Relaxed structures: TaNbSi3C5

In TaNbSi3C5, one Ta atom in 4 was replaced by Sb, Hf or W. All runs used one cell of 40 atoms, in which the atoms and the lattice relaxed.

TaNbSi3C5 (P3m1), relaxed in r2SCAN+SOC:
{"group": "P3m1", "cell": {"a": 3.185, "c": 13.565}, "sites": [["C", "1a", 0, 0, 0.5633], ["C", "1a", 0, 0, 0.9637], ["C", "1b", "1/3", "2/3", 0.1481], ["C", "1b", "1/3", "2/3", 0.743], ["C", "1c", "2/3", "1/3", 0.3317], ["Nb", "1a", 0, 0, 0.3987], ["Si", "1b", "1/3", "2/3", 0.0069], ["Si", "1b", "1/3", "2/3", 0.5974], ["Si", "1c", "2/3", "1/3", 0.1919], ["Ta", "1a", 0, 0, 0.8054]]}

TaNbSi3C5 (P3m1), relaxed in HSE06:
{"group": "P3m1", "cell": {"a": 3.18, "c": 13.526}, "sites": [["C", "1a", 0, 0, 0.0364], ["C", "1a", 0, 0, 0.437], ["C", "1b", "1/3", "2/3", 0.2566], ["C", "1b", "1/3", "2/3", 0.8516], ["C", "1c", "2/3", "1/3", 0.6676], ["Nb", "1a", 0, 0, 0.6015], ["Si", "1b", "1/3", "2/3", 0.4031], ["Si", "1b", "1/3", "2/3", 0.9931], ["Si", "1c", "2/3", "1/3", 0.8081], ["Ta", "1a", 0, 0, 0.1949]]}

TaNbSi3C5 (P3m1), relaxed in HISS:
{"group": "P3m1", "cell": {"a": 3.17, "c": 13.471}, "sites": [["C", "1a", 0, 0, 0.0364], ["C", "1a", 0, 0, 0.4366], ["C", "1b", "1/3", "2/3", 0.2564], ["C", "1b", "1/3", "2/3", 0.8518], ["C", "1c", "2/3", "1/3", 0.6678], ["Nb", "1a", 0, 0, 0.6018], ["Si", "1b", "1/3", "2/3", 0.4028], ["Si", "1b", "1/3", "2/3", 0.993], ["Si", "1c", "2/3", "1/3", 0.8082], ["Ta", "1a", 0, 0, 0.1952]]}

Sb substituting for Ta in TaNbSi3C5 (P3m1), 1 in 4, relaxed in r2SCAN:
{"group": "P3m1", "cell": {"a": 6.382, "c": 13.598}, "sites": [["C", "1a", 0, 0, 0.2516], ["C", "1a", 0, 0, 0.8517], ["C", "1b", "1/3", "2/3", 0.0324], ["C", "1b", "1/3", "2/3", 0.4402], ["C", "1c", "2/3", "1/3", 0.6701], ["C", "3d", 0.0009, 0.5004, 0.852], ["C", "3d", 0.0022, 0.5011, 0.2607], ["C", "3d", 0.1652, 0.3304, 0.6683], ["C", "3d", 0.3321, 0.166, 0.4368], ["C", "3d", 0.3323, 0.1661, 0.0359], ["Nb", "1b", "1/3", "2/3", 0.6035], ["Nb", "3d", 0.3361, 0.1681, 0.6013], ["Sb", "1b", "1/3", "2/3", 0.1916], ["Si", "1a", 0, 0, 0.4001], ["Si", "1a", 0, 0, 0.9918], ["Si", "1c", "2/3", "1/3", 0.8076], ["Si", "3d", 0.0025, 0.5013, 0.4056], ["Si", "3d", 0.1662, 0.3324, 0.8069], ["Si", "3d", 0.5033, 0.0066, 0.9913], ["Ta", "3d", 0.3434, 0.1717, 0.1945]]}

Sb substituting for Ta in TaNbSi3C5 (P3m1), 1 in 4, relaxed in PBEsol:
{"group": "P3m1", "cell": {"a": 6.357, "c": 13.583}, "sites": [["C", "1a", 0, 0, 0.2545], ["C", "1a", 0, 0, 0.8515], ["C", "1b", "1/3", "2/3", 0.0312], ["C", "1b", "1/3", "2/3", 0.4403], ["C", "1c", "2/3", "1/3", 0.669], ["C", "3d", 0.0001, 0.5, 0.2609], ["C", "3d", 0.0005, 0.5003, 0.8516], ["C", "3d", 0.1659, 0.3318, 0.6679], ["C", "3d", 0.3323, 0.1662, 0.036], ["C", "3d", 0.3327, 0.1664, 0.4383], ["Nb", "1b", "1/3", "2/3", 0.6026], ["Nb", "3d", 0.3345, 0.1673, 0.6009], ["Sb", "1b", "1/3", "2/3", 0.1897], ["Si", "1a", 0, 0, 0.4016], ["Si", "1a", 0, 0, 0.9921], ["Si", "1c", "2/3", "1/3", 0.8072], ["Si", "3d", 0.0021, 0.501, 0.4052], ["Si", "3d", 0.1664, 0.3328, 0.8072], ["Si", "3d", 0.5034, 0.0068, 0.9913], ["Ta", "3d", 0.3405, 0.1702, 0.1941]]}

Sb substituting for Ta in TaNbSi3C5 (P3m1), 1 in 4, relaxed in r2SCAN+SOC:
{"group": "P3m1", "cell": {"a": 6.38, "c": 13.601}, "sites": [["C", "1a", 0, 0, 0.2517], ["C", "1a", 0, 0, 0.8517], ["C", "1b", "1/3", "2/3", 0.0324], ["C", "1b", "1/3", "2/3", 0.4402], ["C", "1c", "2/3", "1/3", 0.6704], ["C", "3d", 0.001, 0.5005, 0.852], ["C", "3d", 0.0017, 0.5009, 0.2607], ["C", "3d", 0.1651, 0.3301, 0.6683], ["C", "3d", 0.332, 0.166, 0.4369], ["C", "3d", 0.3323, 0.1661, 0.0358], ["Nb", "1b", "1/3", "2/3", 0.6034], ["Nb", "3d", 0.3367, 0.1683, 0.6013], ["Sb", "1b", "1/3", "2/3", 0.1917], ["Si", "1a", 0, 0, 0.3999], ["Si", "1a", 0, 0, 0.9917], ["Si", "1c", "2/3", "1/3", 0.8077], ["Si", "3d", 0.0024, 0.5012, 0.4056], ["Si", "3d", 0.1662, 0.3324, 0.8069], ["Si", "3d", 0.5032, 0.0065, 0.9913], ["Ta", "3d", 0.3432, 0.1716, 0.1943]]}

Sb substituting for Ta in TaNbSi3C5 (P3m1), 1 in 4, relaxed in HSE06:
{"group": "P3m1", "cell": {"a": 6.371, "c": 13.549}, "sites": [["C", "1a", 0, 0, 0.2506], ["C", "1a", 0, 0, 0.8517], ["C", "1b", "1/3", "2/3", 0.0331], ["C", "1b", "1/3", "2/3", 0.4405], ["C", "1c", "2/3", "1/3", 0.6694], ["C", "3d", 0.0009, 0.5005, 0.852], ["C", "3d", 0.0036, 0.5018, 0.2601], ["C", "3d", 0.165, 0.3299, 0.6678], ["C", "3d", 0.332, 0.166, 0.0362], ["C", "3d", 0.3323, 0.1661, 0.4366], ["Nb", "1b", "1/3", "2/3", 0.6039], ["Nb", "3d", 0.3362, 0.1681, 0.6013], ["Sb", "1b", "1/3", "2/3", 0.1915], ["Si", "1a", 0, 0, 0.401], ["Si", "1a", 0, 0, 0.9917], ["Si", "1c", "2/3", "1/3", 0.8075], ["Si", "3d", 0.0028, 0.5014, 0.4059], ["Si", "3d", 0.1661, 0.3323, 0.8069], ["Si", "3d", 0.5033, 0.0066, 0.9914], ["Ta", "3d", 0.3434, 0.1717, 0.1949]]}

Sb substituting for Ta in TaNbSi3C5 (P3m1), 1 in 4, relaxed in HISS:
{"group": "P3m1", "cell": {"a": 6.353, "c": 13.481}, "sites": [["C", "1a", 0, 0, 0.2497], ["C", "1a", 0, 0, 0.852], ["C", "1b", "1/3", "2/3", 0.034], ["C", "1b", "1/3", "2/3", 0.4397], ["C", "1c", "2/3", "1/3", 0.6688], ["C", "3d", 0.0006, 0.5003, 0.8523], ["C", "3d", 0.0053, 0.5027, 0.2594], ["C", "3d", 0.1659, 0.3318, 0.6684], ["C", "3d", 0.3321, 0.166, 0.0365], ["C", "3d", 0.3326, 0.1663, 0.4356], ["Nb", "1b", "1/3", "2/3", 0.604], ["Nb", "3d", 0.3338, 0.1669, 0.6014], ["Sb", "1b", "1/3", "2/3", 0.1919], ["Si", "1a", 0, 0, 0.4013], ["Si", "1a", 0, 0, 0.9919], ["Si", "1c", "2/3", "1/3", 0.807], ["Si", "3d", 0.003, 0.5015, 0.4054], ["Si", "3d", 0.1663, 0.3326, 0.8072], ["Si", "3d", 0.5032, 0.0064, 0.9915], ["Ta", "3d", 0.3442, 0.1721, 0.1954]]}

Hf substituting for Ta in TaNbSi3C5 (P3m1), 1 in 4, relaxed in r2SCAN:
{"group": "P3m1", "cell": {"a": 6.395, "c": 13.545}, "sites": [["C", "1a", 0, 0, 0.2561], ["C", "1a", 0, 0, 0.8521], ["C", "1b", "1/3", "2/3", 0.0325], ["C", "1b", "1/3", "2/3", 0.4353], ["C", "1c", "2/3", "1/3", 0.667], ["C", "3d", 0.1672, 0.3344, 0.6682], ["C", "3d", 0.3332, 0.1666, 0.4369], ["C", "3d", 0.3334, 0.1667, 0.037], ["C", "3d", 0.5006, 0.0011, 0.8515], ["C", "3d", 0.5045, 0.009, 0.2582], ["Hf", "1b", "1/3", "2/3", 0.1944], ["Nb", "1b", "1/3", "2/3", 0.6015], ["Nb", "3d", 0.3317, 0.1659, 0.6014], ["Si", "1a", 0, 0, 0.4031], ["Si", "1a", 0, 0, 0.9936], ["Si", "1c", "2/3", "1/3", 0.807], ["Si", "3d", 0.0001, 0.5001, 0.9927], ["Si", "3d", 0.1668, 0.3337, 0.808], ["Si", "3d", 0.5002, 0.0005, 0.4026], ["Ta", "3d", 0.3363, 0.1681, 0.196]]}

Hf substituting for Ta in TaNbSi3C5 (P3m1), 1 in 4, relaxed in PBEsol:
{"group": "P3m1", "cell": {"a": 6.369, "c": 13.522}, "sites": [["C", "1a", 0, 0, 0.2574], ["C", "1a", 0, 0, 0.8519], ["C", "1b", "1/3", "2/3", 0.0323], ["C", "1b", "1/3", "2/3", 0.4358], ["C", "1c", "2/3", "1/3", 0.666], ["C", "3d", 0.1676, 0.3352, 0.6677], ["C", "3d", 0.3335, 0.1667, 0.4381], ["C", "3d", 0.3335, 0.1668, 0.0368], ["C", "3d", 0.5006, 0.0013, 0.8512], ["C", "3d", 0.5048, 0.0097, 0.2586], ["Hf", "1b", "1/3", "2/3", 0.194], ["Nb", "1b", "1/3", "2/3", 0.6005], ["Nb", "3d", 0.331, 0.1655, 0.601], ["Si", "1a", 0, 0, 0.4036], ["Si", "1a", 0, 0, 0.9939], ["Si", "1c", "2/3", "1/3", 0.8069], ["Si", "3d", 0.0001, 0.5001, 0.993], ["Si", "3d", 0.1669, 0.3338, 0.8082], ["Si", "3d", 0.5004, 0.0007, 0.4026], ["Ta", "3d", 0.3349, 0.1675, 0.1953]]}

Hf substituting for Ta in TaNbSi3C5 (P3m1), 1 in 4, relaxed in r2SCAN+SOC:
{"group": "P3m1", "cell": {"a": 6.392, "c": 13.548}, "sites": [["C", "1a", 0, 0, 0.2561], ["C", "1a", 0, 0, 0.8521], ["C", "1b", "1/3", "2/3", 0.0325], ["C", "1b", "1/3", "2/3", 0.4354], ["C", "1c", "2/3", "1/3", 0.6671], ["C", "3d", 0.1672, 0.3344, 0.6682], ["C", "3d", 0.3332, 0.1666, 0.437], ["C", "3d", 0.3334, 0.1667, 0.037], ["C", "3d", 0.5006, 0.0011, 0.8516], ["C", "3d", 0.5044, 0.0088, 0.2582], ["Hf", "1b", "1/3", "2/3", 0.1943], ["Nb", "1b", "1/3", "2/3", 0.6014], ["Nb", "3d", 0.3318, 0.1659, 0.6014], ["Si", "1a", 0, 0, 0.4031], ["Si", "1a", 0, 0, 0.9936], ["Si", "1c", "2/3", "1/3", 0.807], ["Si", "3d", 0.0002, 0.5001, 0.9927], ["Si", "3d", 0.1668, 0.3336, 0.808], ["Si", "3d", 0.5003, 0.0005, 0.4025], ["Ta", "3d", 0.3363, 0.1681, 0.1959]]}

Hf substituting for Ta in TaNbSi3C5 (P3m1), 1 in 4, relaxed in HSE06:
{"group": "P3m1", "cell": {"a": 6.382, "c": 13.51}, "sites": [["C", "1a", 0, 0, 0.2553], ["C", "1a", 0, 0, 0.8519], ["C", "1b", "1/3", "2/3", 0.032], ["C", "1b", "1/3", "2/3", 0.4366], ["C", "1c", "2/3", "1/3", 0.6664], ["C", "3d", 0.1669, 0.3339, 0.6675], ["C", "3d", 0.333, 0.1665, 0.4372], ["C", "3d", 0.3333, 0.1667, 0.0371], ["C", "3d", 0.5006, 0.0011, 0.8513], ["C", "3d", 0.5042, 0.0084, 0.2584], ["Hf", "1b", "1/3", "2/3", 0.194], ["Nb", "1b", "1/3", "2/3", 0.602], ["Nb", "3d", 0.3321, 0.166, 0.6015], ["Si", "1a", 0, 0, 0.4031], ["Si", "1a", 0, 0, 0.9934], ["Si", "1c", "2/3", "1/3", 0.8069], ["Si", "3d", 0.1668, 0.3336, 0.8079], ["Si", "3d", 0.5001, 0.0002, 0.4032], ["Si", "3d", 0.5002, 0.0005, 0.9925], ["Ta", "3d", 0.3376, 0.1688, 0.1963]]}

Hf substituting for Ta in TaNbSi3C5 (P3m1), 1 in 4, relaxed in HISS:
{"group": "P3m1", "cell": {"a": 6.365, "c": 13.451}, "sites": [["C", "1a", 0, 0, 0.2542], ["C", "1a", 0, 0, 0.8521], ["C", "1b", "1/3", "2/3", 0.0321], ["C", "1b", "1/3", "2/3", 0.4366], ["C", "1c", "2/3", "1/3", 0.6669], ["C", "3d", 0.1666, 0.3332, 0.6676], ["C", "3d", 0.3327, 0.1664, 0.4364], ["C", "3d", 0.3332, 0.1666, 0.0373], ["C", "3d", 0.5005, 0.0011, 0.8515], ["C", "3d", 0.5038, 0.0076, 0.2583], ["Hf", "1b", "1/3", "2/3", 0.1942], ["Nb", "1b", "1/3", "2/3", 0.6022], ["Nb", "3d", 0.3328, 0.1664, 0.6017], ["Si", "1a", 0, 0, 0.4025], ["Si", "1a", 0, 0, 0.9933], ["Si", "1c", "2/3", "1/3", 0.8071], ["Si", "3d", 0, 0.5, 0.4031], ["Si", "3d", 0.1667, 0.3334, 0.8079], ["Si", "3d", 0.5002, 0.0004, 0.9925], ["Ta", "3d", 0.3388, 0.1694, 0.1967]]}

W substituting for Ta in TaNbSi3C5 (P3m1), 1 in 4, relaxed in r2SCAN:
{"group": "P3m1", "cell": {"a": 6.348, "c": 13.596}, "sites": [["C", "1a", 0, 0, 0.2574], ["C", "1a", 0, 0, 0.8518], ["C", "1b", "1/3", "2/3", 0.0369], ["C", "1b", "1/3", "2/3", 0.4392], ["C", "1c", "2/3", "1/3", 0.6688], ["C", "3d", 0.0003, 0.5001, 0.8518], ["C", "3d", 0.0107, 0.5054, 0.2571], ["C", "3d", 0.166, 0.332, 0.6686], ["C", "3d", 0.3332, 0.1666, 0.4373], ["C", "3d", 0.3334, 0.1667, 0.0358], ["Nb", "1b", "1/3", "2/3", 0.6026], ["Nb", "3d", 0.3344, 0.1672, 0.6009], ["Si", "1a", 0, 0, 0.4009], ["Si", "1a", 0, 0, 0.993], ["Si", "1c", "2/3", "1/3", 0.8084], ["Si", "3d", 0.0003, 0.5002, 0.993], ["Si", "3d", 0.0011, 0.5006, 0.403], ["Si", "3d", 0.1666, 0.3331, 0.8082], ["Ta", "3d", 0.3349, 0.1675, 0.1934], ["W", "1b", "1/3", "2/3", 0.1939]]}

W substituting for Ta in TaNbSi3C5 (P3m1), 1 in 4, relaxed in PBEsol:
{"group": "P3m1", "cell": {"a": 6.322, "c": 13.574}, "sites": [["C", "1a", 0, 0, 0.2574], ["C", "1a", 0, 0, 0.8517], ["C", "1b", "1/3", "2/3", 0.0369], ["C", "1b", "1/3", "2/3", 0.4403], ["C", "1c", "2/3", "1/3", 0.6683], ["C", "3d", 0.0003, 0.5001, 0.8517], ["C", "3d", 0.0113, 0.5056, 0.2576], ["C", "3d", 0.166, 0.3319, 0.6682], ["C", "3d", 0.3332, 0.1666, 0.438], ["C", "3d", 0.3333, 0.1666, 0.0359], ["Nb", "1b", "1/3", "2/3", 0.6021], ["Nb", "3d", 0.3342, 0.1671, 0.6002], ["Si", "1a", 0, 0, 0.4011], ["Si", "1a", 0, 0, 0.9933], ["Si", "1c", "2/3", "1/3", 0.8084], ["Si", "3d", 0.0001, 0.5, 0.9933], ["Si", "3d", 0.0012, 0.5006, 0.4029], ["Si", "3d", 0.1666, 0.3332, 0.8083], ["Ta", "3d", 0.3352, 0.1676, 0.193], ["W", "1b", "1/3", "2/3", 0.1927]]}

W substituting for Ta in TaNbSi3C5 (P3m1), 1 in 4, relaxed in r2SCAN+SOC:
{"group": "P3m1", "cell": {"a": 6.345, "c": 13.6}, "sites": [["C", "1a", 0, 0, 0.2574], ["C", "1a", 0, 0, 0.8518], ["C", "1b", "1/3", "2/3", 0.0369], ["C", "1b", "1/3", "2/3", 0.4394], ["C", "1c", "2/3", "1/3", 0.6688], ["C", "3d", 0.0003, 0.5001, 0.8518], ["C", "3d", 0.0106, 0.5053, 0.2572], ["C", "3d", 0.166, 0.3321, 0.6686], ["C", "3d", 0.3331, 0.1666, 0.4375], ["C", "3d", 0.3334, 0.1667, 0.0357], ["Nb", "1b", "1/3", "2/3", 0.6025], ["Nb", "3d", 0.3343, 0.1671, 0.601], ["Si", "1a", 0, 0, 0.4009], ["Si", "1a", 0, 0, 0.993], ["Si", "1c", "2/3", "1/3", 0.8084], ["Si", "3d", 0.0003, 0.5002, 0.993], ["Si", "3d", 0.0011, 0.5005, 0.4029], ["Si", "3d", 0.1666, 0.3332, 0.8082], ["Ta", "3d", 0.3349, 0.1675, 0.1933], ["W", "1b", "1/3", "2/3", 0.1937]]}

W substituting for Ta in TaNbSi3C5 (P3m1), 1 in 4, relaxed in HSE06:
{"group": "P3m1", "cell": {"a": 6.334, "c": 13.561}, "sites": [["C", "1a", 0, 0, 0.257], ["C", "1a", 0, 0, 0.8516], ["C", "1b", "1/3", "2/3", 0.037], ["C", "1b", "1/3", "2/3", 0.44], ["C", "1c", "2/3", "1/3", 0.6686], ["C", "3d", 0.0005, 0.5002, 0.8515], ["C", "3d", 0.0116, 0.5058, 0.2568], ["C", "3d", 0.1654, 0.3308, 0.6677], ["C", "3d", 0.3329, 0.1664, 0.4379], ["C", "3d", 0.3334, 0.1667, 0.0357], ["Nb", "1b", "1/3", "2/3", 0.6028], ["Nb", "3d", 0.3357, 0.1679, 0.6012], ["Si", "1a", 0, 0, 0.4008], ["Si", "1a", 0, 0, 0.9928], ["Si", "1c", "2/3", "1/3", 0.8088], ["Si", "3d", 0.0007, 0.5004, 0.9929], ["Si", "3d", 0.001, 0.5005, 0.4037], ["Si", "3d", 0.1665, 0.333, 0.8081], ["Ta", "3d", 0.3354, 0.1677, 0.1932], ["W", "1b", "1/3", "2/3", 0.1944]]}

W substituting for Ta in TaNbSi3C5 (P3m1), 1 in 4, relaxed in HISS:
{"group": "P3m1", "cell": {"a": 6.317, "c": 13.507}, "sites": [["C", "1a", 0, 0, 0.2571], ["C", "1a", 0, 0, 0.8518], ["C", "1b", "1/3", "2/3", 0.0371], ["C", "1b", "1/3", "2/3", 0.4391], ["C", "1c", "2/3", "1/3", 0.6683], ["C", "3d", 0.0003, 0.5002, 0.8517], ["C", "3d", 0.0109, 0.5055, 0.2563], ["C", "3d", 0.1658, 0.3317, 0.6681], ["C", "3d", 0.3331, 0.1665, 0.4377], ["C", "3d", 0.3335, 0.1667, 0.0356], ["Nb", "1b", "1/3", "2/3", 0.6026], ["Nb", "3d", 0.3347, 0.1674, 0.6017], ["Si", "1a", 0, 0, 0.4008], ["Si", "1a", 0, 0, 0.9927], ["Si", "1c", "2/3", "1/3", 0.8086], ["Si", "3d", 0.0007, 0.5004, 0.4036], ["Si", "3d", 0.001, 0.5005, 0.9928], ["Si", "3d", 0.1665, 0.3331, 0.8082], ["Ta", "3d", 0.3348, 0.1674, 0.1933], ["W", "1b", "1/3", "2/3", 0.1951]]}
